Relaxed structures: Rh4NiAuGa2

In Rh4NiAuGa2, one Ga atom in 8 (next to 4 Ni and 8 Rh) was replaced by Al or Ge. All runs used one cell of 32 atoms, in which the atoms and the lattice relaxed.

Rh4NiAuGa2 (P4/mmm), spin-polarized, relaxed in PBEsol:
{"group": "P4/mmm", "cell": {"a": 4.001, "c": 6.821}, "sites": [["Au", "1d", 0.5, 0.5, 0.5], ["Ga", "1b", 0, 0, 0.5], ["Ga", "1c", 0.5, 0.5, 0], ["Ni", "1a", 0, 0, 0], ["Rh", "4i", 0, 0.5, 0.2302]]}

Al substituting for Ga (next to 4 Ni and 8 Rh) in Rh4NiAuGa2 (P4/mmm), 1 in 8, spin-polarized, relaxed in PBEsol:
{"group": "I4/mmm", "cell": {"a": 8.001, "c": 13.635}, "sites": [["Al", "2b", 0, 0, 0.5], ["Au", "4d", 0, 0.5, 0.25], ["Au", "4e", 0, 0, 0.25], ["Ga", "2a", 0, 0, 0], ["Ga", "4c", 0, 0.5, 0], ["Ga", "8f", 0.25, 0.25, 0.25], ["Ni", "8h", 0.2491, 0.2491, 0.5], ["Rh", "16n", 0, 0.2495, 0.3851], ["Rh", "16n", 0, 0.2501, 0.1149]]}

Ge substituting for Ga (next to 4 Ni and 8 Rh) in Rh4NiAuGa2 (P4/mmm), 1 in 8, spin-polarized, relaxed in PBEsol:
{"group": "I4/mmm", "cell": {"a": 8.019, "c": 13.59}, "sites": [["Au", "4d", 0, 0.5, 0.25], ["Au", "4e", 0, 0, 0.2506], ["Ga", "2a", 0, 0, 0], ["Ga", "4c", 0, 0.5, 0], ["Ga", "8f", 0.25, 0.25, 0.25], ["Ge", "2b", 0, 0, 0.5], ["Ni", "8h", 0.2469, 0.2469, 0], ["Rh", "16n", 0, 0.2488, 0.3868], ["Rh", "16n", 0, 0.2499, 0.1159]]}
